Relaxed structures: W4Se7Te

Biaxial strain was applied to W4Se7Te in the (0001) plane. Positive strain is tensile. The atoms and the rest of the lattice relaxed, so that the only stress is the imposed one.

W4Se7Te (P3m1), -4.5% biaxial strain in the (0001) plane, relaxed in PBE+D3(BJ) (VASP):
{"group": "P3m1", "cell": {"a": 3.158, "c": 26.303}, "sites": [["Se", "1a", 0, 0, 0.06], ["Se", "1a", 0, 0, 0.1919], ["Se", "1a", 0, 0, 0.5533], ["Se", "1c", "2/3", "1/3", 0.3067], ["Se", "1c", "2/3", "1/3", 0.4386], ["Se", "1c", "2/3", "1/3", 0.8132], ["Se", "1c", "2/3", "1/3", 0.9451], ["Te", "1a", 0, 0, 0.6944], ["W", "1a", 0, 0, 0.3727], ["W", "1a", 0, 0, 0.8792], ["W", "1c", "2/3", "1/3", 0.1259], ["W", "1c", "2/3", "1/3", 0.6189]]}

W4Se7Te (P3m1), -4.5% biaxial strain in the (0001) plane, other dimensions held, relaxed in PBE+D3(BJ) (VASP):
{"group": "P3m1", "cell": {"a": 3.158, "c": 25.824}, "sites": [["Se", "1a", 0, 0, 0.059], ["Se", "1a", 0, 0, 0.193], ["Se", "1a", 0, 0, 0.5521], ["Se", "1c", "2/3", "1/3", 0.3056], ["Se", "1c", "2/3", "1/3", 0.4396], ["Se", "1c", "2/3", "1/3", 0.8124], ["Se", "1c", "2/3", "1/3", 0.9464], ["Te", "1a", 0, 0, 0.6954], ["W", "1a", 0, 0, 0.3726], ["W", "1a", 0, 0, 0.8794], ["W", "1c", "2/3", "1/3", 0.126], ["W", "1c", "2/3", "1/3", 0.6187]]}
